Relaxed structures: SnSb2Te4

In a sheet of SnSb2Te4, every Sb atom was replaced by Sc, In or Bi. Each began in the structure of SnSb2Te4, and the atoms and the in-plane lattice relaxed within its symmetry.

A sheet of SnIn2Te4, unstable to distortion according to a learned potential, relaxed in PBEsol:
7
Lattice="-4.2672 0 0 2.1336 -3.6955 0 0 0 24.0889" pbc="T T F"
Te 0 0 6.766
In 0 -2.464 8.224
Te -2.134 -1.232 10.203
Sn 0 0 12.044
Te 0 -2.464 13.886
In -2.134 -1.232 15.864
Te 0 0 17.323
